Relaxed structures: MgIn2Se4

In MgIn2Se4, one Mg atom in 4 was replaced by Fe, Ga or Ag. All runs used one cell of 28 atoms, in which the atoms and the lattice relaxed.

MgIn2Se4 (R-3m), relaxed in rev-vdW-DF2 (VASP):
{"group": "R-3m", "cell": {"a": 4.098, "c": 39.86}, "sites": [["In", "6c", 0, 0, 0.2363], ["Mg", "3a", 0, 0, 0], ["Se", "6c", 0, 0, 0.1282], ["Se", "6c", 0, 0, 0.2997]]}

Fe substituting for Mg in MgIn2Se4 (R-3m), 1 in 4, spin-polarized, relaxed in rev-vdW-DF2 (VASP):
{"group": "R-3m", "cell": {"a": 8.153, "c": 39.908}, "sites": [["Fe", "3a", 0, 0, 0], ["In", "6c", 0, 0, 0.2362], ["In", "18h", 0.0019, 0.5009, 0.7633], ["Mg", "9e", 0, 0.5, 0], ["Se", "6c", 0, 0, 0.1286], ["Se", "6c", 0, 0, 0.2998], ["Se", "18h", 0.0007, 0.5004, 0.128], ["Se", "18h", 0.0123, 0.5061, 0.6995]]}

Ga substituting for Mg in MgIn2Se4 (R-3m), 1 in 4, relaxed in rev-vdW-DF2 (VASP):
{"group": "R-3m", "cell": {"a": 8.212, "c": 39.906}, "sites": [["Ga", "3a", 0, 0, 0], ["In", "6c", 0, 0, 0.2362], ["In", "18h", 0.0014, 0.5007, 0.2357], ["Mg", "9e", 0, 0.5, 0], ["Se", "6c", 0, 0, 0.1279], ["Se", "6c", 0, 0, 0.2999], ["Se", "18h", 0.0016, 0.5008, 0.8717], ["Se", "18h", 0.0022, 0.5011, 0.7003]]}

Ag substituting for Mg in MgIn2Se4 (R-3m), 1 in 4, spin-polarized, relaxed in rev-vdW-DF2 (VASP):
{"group": "R-3m", "cell": {"a": 8.192, "c": 39.955}, "sites": [["Ag", "3a", 0, 0, 0], ["In", "6c", 0, 0, 0.2361], ["In", "18h", 0.0025, 0.5013, 0.2361], ["Mg", "9e", 0, 0.5, 0], ["Se", "6c", 0, 0, 0.1275], ["Se", "6c", 0, 0, 0.2996], ["Se", "18h", 0.0011, 0.5005, 0.8714], ["Se", "18h", 0.0039, 0.502, 0.2997]]}
